Relaxed structures: Mn3Co3Sn2

In Mn3Co3Sn2, every Co atom was replaced by Fe, Ru or Ir. Each began in the structure of Mn3Co3Sn2, and the atoms and the lattice relaxed within its symmetry.

Mn3Ru3Sn2 (P4mm), held on the lattice of Mn3Co3Sn2, spin-polarized, relaxed in PBEsol (VASP):
{"group": "P4mm", "cell": {"a": 3.827, "c": 7.185}, "sites": [["Mn", "1b", 0.5, 0.5, 0.4971], ["Mn", "2c", 0, 0.5, 0.253], ["Ru", "1b", 0.5, 0.5, 0.0212], ["Ru", "2c", 0, 0.5, 0.742], ["Sn", "1a", 0, 0, 0.0003], ["Sn", "1a", 0, 0, 0.4915]]}
